Relaxed structures: Pb2SeBr2

In Pb2SeBr2, every Se atom was replaced by S or Te. Each began in the structure of Pb2SeBr2, and the atoms and the lattice relaxed within its symmetry.

Pb2SeBr2 (R-3m), relaxed in rVV10 (our DFT code):
{"group": "R-3m", "cell": {"a": 4.426, "c": 29.456}, "sites": [["Br", "6c", 0, 0, 0.2136], ["Pb", "6c", 0, 0, 0.3948], ["Se", "3a", 0, 0, 0]]}

Pb2SeBr2 (R-3m), relaxed in LDA (VASP):
{"group": "R-3m", "cell": {"a": 4.289, "c": 28.781}, "sites": [["Br", "6c", 0, 0, 0.214], ["Pb", "6c", 0, 0, 0.3943], ["Se", "3a", 0, 0, 0]]}

Pb2SeBr2 (R-3m), relaxed in SCAN+rVV10 (VASP):
{"group": "R-3m", "cell": {"a": 4.354, "c": 29.687}, "sites": [["Br", "6c", 0, 0, 0.2163], ["Pb", "6c", 0, 0, 0.3932], ["Se", "3a", 0, 0, 0]]}

Pb2SBr2 (R-3m), relaxed in rVV10 (our DFT code):
{"group": "R-3m", "cell": {"a": 4.338, "c": 29.384}, "sites": [["Br", "6c", 0, 0, 0.2146], ["Pb", "6c", 0, 0, 0.3917], ["S", "3a", 0, 0, 0]]}

Pb2SBr2 (R-3m), relaxed in SCAN+rVV10 (VASP):
{"group": "R-3m", "cell": {"a": 4.274, "c": 29.505}, "sites": [["Br", "6c", 0, 0, 0.2168], ["Pb", "6c", 0, 0, 0.3907], ["S", "3a", 0, 0, 0]]}

Pb2SBr2 (R-3m), relaxed in LDA (SIESTA):
{"group": "R-3m", "cell": {"a": 4.227, "c": 28.483}, "sites": [["Br", "6c", 0, 0, 0.2131], ["Pb", "6c", 0, 0, 0.3922], ["S", "3a", 0, 0, 0]]}

Pb2TeBr2 (R-3m), relaxed in LDA (VASP):
{"group": "R-3m", "cell": {"a": 4.424, "c": 28.947}, "sites": [["Br", "6c", 0, 0, 0.2125], ["Pb", "6c", 0, 0, 0.3995], ["Te", "3a", 0, 0, 0]]}

Pb2TeBr2 (R-3m), relaxed in SCAN+rVV10 (VASP):
{"group": "R-3m", "cell": {"a": 4.492, "c": 29.708}, "sites": [["Br", "6c", 0, 0, 0.2143], ["Pb", "6c", 0, 0, 0.3983], ["Te", "3a", 0, 0, 0]]}

Pb2TeBr2 (R-3m), held on the lattice of Pb2SeBr2, relaxed in r2SCAN+rVV10 (our DFT code):
{"group": "R-3m", "cell": {"a": 4.362, "c": 29.628}, "sites": [["Br", "6c", 0, 0, 0.2113], ["Pb", "6c", 0, 0, 0.3996], ["Te", "3a", 0, 0, 0]]}

Pb2TeBr2 (R-3m), held on the lattice of Pb2SeBr2, relaxed in rVV10 (our DFT code):
{"group": "R-3m", "cell": {"a": 4.426, "c": 29.456}, "sites": [["Br", "6c", 0, 0, 0.2092], ["Pb", "6c", 0, 0, 0.4009], ["Te", "3a", 0, 0, 0]]}

Pb2TeBr2 (R-3m), held on the lattice of Pb2SeBr2, relaxed in SCAN+rVV10 (VASP):
{"group": "R-3m", "cell": {"a": 4.353, "c": 29.698}, "sites": [["Br", "6c", 0, 0, 0.2115], ["Pb", "6c", 0, 0, 0.3992], ["Te", "3a", 0, 0, 0]]}

Pb2TeBr2 (R-3m), held on the lattice of Pb2SeBr2, relaxed in LDA (SIESTA):
{"group": "R-3m", "cell": {"a": 4.308, "c": 28.627}, "sites": [["Br", "6c", 0, 0, 0.208], ["Pb", "6c", 0, 0, 0.4012], ["Te", "3a", 0, 0, 0]]}
